Relaxed structures: InGaPAs

In InGaPAs, every As atom was replaced by Sb or Bi. Each began in the structure of InGaPAs, and the atoms and the lattice relaxed within its symmetry.

InGaPSb (Pmm2), relaxed in PBEsol (VASP):
{"group": "Pmm2", "cell": {"a": 4.185, "b": 4.25, "c": 6.035}, "sites": [["Ga", "1a", 0, 0, 0.976], ["In", "1d", 0.5, 0.5, 0.5277], ["P", "1c", 0.5, 0, 0.767], ["Sb", "1b", 0, 0.5, 0.2293]]}

InGaPBi (Pmm2), relaxed in PBEsol (VASP):
{"group": "Pmm2", "cell": {"a": 4.212, "b": 4.319, "c": 6.196}, "sites": [["Bi", "1b", 0, 0.5, 0.2288], ["Ga", "1a", 0, 0, 0.9691], ["In", "1d", 0.5, 0.5, 0.5363], ["P", "1c", 0.5, 0, 0.7658]]}

InGaPSb (Pmm2), held on the lattice of InGaPAs, relaxed in PBEsol (VASP):
{"group": "Pmm2", "cell": {"a": 4.052, "b": 4.079, "c": 5.796}, "sites": [["Ga", "1a", 0, 0, 0.9734], ["In", "1d", 0.5, 0.5, 0.5284], ["P", "1c", 0.5, 0, 0.7693], ["Sb", "1b", 0, 0.5, 0.2289]]}
